Crystal record: CaZn2S2Te (P3m1)

CaZn2S2Te was derived from MgZn2S2Te (P3m1; itself made from ZnS by substitution) by replacing Mg by Ca.

r2SCAN: meta-GGA DFT (VASP), gave the structure
HSE06: hybrid DFT (VASP), at the r2SCAN geometry

Computing times, on virtual CPUs of a shared Intel Xeon server
Method | k-points | One run
r2SCAN (VASP) | 8×8×3 | not given
GLLB-SC (GPAW) | 8×8×3 | 84 s on 2 CPUs
mBEEF (VASP) | 8×8×3 | not given
HSE06 (VASP) | 4×4×2 | not given
One run is the wall time to compute the 6-atom cell from scratch, at fixed geometry with those k-points, plus any analysis of its bands, orbitals and charges, which differs between methods.

Spin-orbit coupling is left out of the gap, though the crystal holds Te. The formation energy's elemental references include the S8 molecule. A mobility here is the drift mobility that phonons alone allow, with no impurities, defects or alloy disorder; a Hall mobility can be 0.6 to 2 times that. It is from the Boltzmann equation at the r2SCAN geometry, with bands fitted to a separate HSE06 run and spin–orbit coupling added. The phonons and couplings are PBEsol's, as the program for them takes no meta-GGA. The phonons are adjusted to match the speeds of sound and zone-centre vibrations of r2SCAN (VASP), and PBEsol's permittivity is lowered by a rule tuned to measured ones. In tests with r2SCAN the mobility was 0.7 to 1.2 times the highest measured one for the purest crystals (Si, Ge, GaAs and InP). Across 33 crystals this ratio was typically 1.3, as it was with PBEsol, and between 0.8 and 5 in four cases out of five. A change of under about 10% can be numerical.

Method | Band gap (eV) | Formation energy (eV/atom) | Volume per atom (Å³) | Electron mobility at 300 K (mean over directions), in cm²/(V s)
r2SCAN | 0.89 | −1.130 | 26.28 | 219
HSE06 | 1.37 | n/a | n/a | n/a

In r2SCAN the gap is direct; the valence edge is mainly Te p; the conduction edge is mainly Zn s and S s. PBEsol in the program Quantum ESPRESSO disagrees on the band gap, giving 0.39 eV. All-electron PBEsol in the program FLEUR disagrees on the band gap, giving 0.43 eV.

At 0 K, PBEsol in the program Quantum ESPRESSO finds almost no stiffness against one strain.

data_CaZn2S2Te
_symmetry_space_group_name_H-M 'P3m1'
_symmetry_Int_Tables_number 156
_cell_length_a 4.185
_cell_length_b 4.185
_cell_length_c 10.395
_cell_angle_alpha 90
_cell_angle_beta 90
_cell_angle_gamma 120
loop_
_atom_site_label
_atom_site_fract_x
_atom_site_fract_y
_atom_site_fract_z
Ca1 0.6667 0.3333 0.6654
S1 0 0 0.7689
S2 0.6667 0.3333 0.401
Zn1 0 0 0.9921
Zn2 0.3333 0.6667 0.3376
Te1 0.3333 0.6667 0.085